Crystal record: Sb2Te2Se (Immm)

Sb2Te2Se was derived from Bi2S2Se (Immm) by replacing Bi by Sb, then replacing S by Te.

Structure relaxed by r2SCAN in the program VASP. Relaxed separately: PBEsol (VASP) and the machine-learned potential MACE-MPA-0.

Computing times, on virtual CPUs of a shared Intel Xeon server
Method | k-points | One run
r2SCAN (VASP) | 7×7×7 | 3.5 min on 1 CPU
PBEsol (VASP) | 7×7×7 | 84 s on 1 CPU
mBJ (VASP) | 7×7×7 | 2.8 min on 1 CPU
MVS (VASP) | 7×7×7 | 2.6 min on 1 CPU
HSE06 (VASP) | 8×8×8 | 17 min on 16 CPUs
MACE-MPA-0 | n/a | under 1 s on 1 CPU
One run is the wall time to compute the 5-atom cell from scratch, at fixed geometry with those k-points, plus any analysis of its bands, orbitals and charges, which differs between methods. HSE06 (VASP) takes its exact exchange from every second k-point along each axis.

Optical values are for the mean permittivity over polarisations, from direct transitions, broadened by 0.1 eV or more, and lack excitons, local fields and phonons. They have a k-mesh of their own (12×12×12), which can leave them a few per cent off. Free electrons have Gaussian fillings of 0.2 eV here, and an assumed damping of 0.1 eV. In tests on known metals, the reflectance of orange or red light was typically 5 points off, but up to 30 in coloured ones such as copper and gold. In tests on known crystals, the index and extinction at 193 nm were typically 0.1 off, and at times 0.6.

The crystal is orthorhombic (Immm). Its primitive cell in extended XYZ format, in Å:
5
Lattice="-4.1436 0 0 0 6.169 0 2.0718 -3.0845 -6.202" pbc="T T T"
Te 0 3.085 -1.985
Te -2.072 0 -4.217
Se -2.072 0 0
Sb -2.072 3.085 -4.18
Sb 0 0 -2.022

Sb has 2 Se at 2.89 and 4 Te at 3.02 to 3.08 Å.

At 0 K, PBEsol finds no imaginary vibration at the zone centre, though MACE-MPA-0 finds it unstable, with imaginary vibration at the zone centre (down to 70i cm⁻¹).

Property | Method and value
Formation energy (eV/atom) | r2SCAN gives −0.114, PBEsol gives −0.106, MACE-MPA-0 gives −0.134
Volume per atom (Å³) | r2SCAN gives 31.71, PBEsol gives 30.39, MACE-MPA-0 gives 32.33
Reflectance at 589 nm (%) | r2SCAN gives 63.2, PBEsol gives 68.9
Refractive index at 589 nm | r2SCAN gives 3.98, PBEsol gives 3.62
Extinction coefficient at 193 nm | r2SCAN gives 1.13, PBEsol gives 1.54
Bulk modulus (GPa) | PBEsol gives 39

It has no band gap in r2SCAN. It has none in HSE06 either. The hybrid PBE0 in the program VASP has no result, as it ends with partly filled bands, in which exact exchange at long range can trap a run.

A sample of this composition has been made, with a cell that fits R-3m (Das et al., 2016).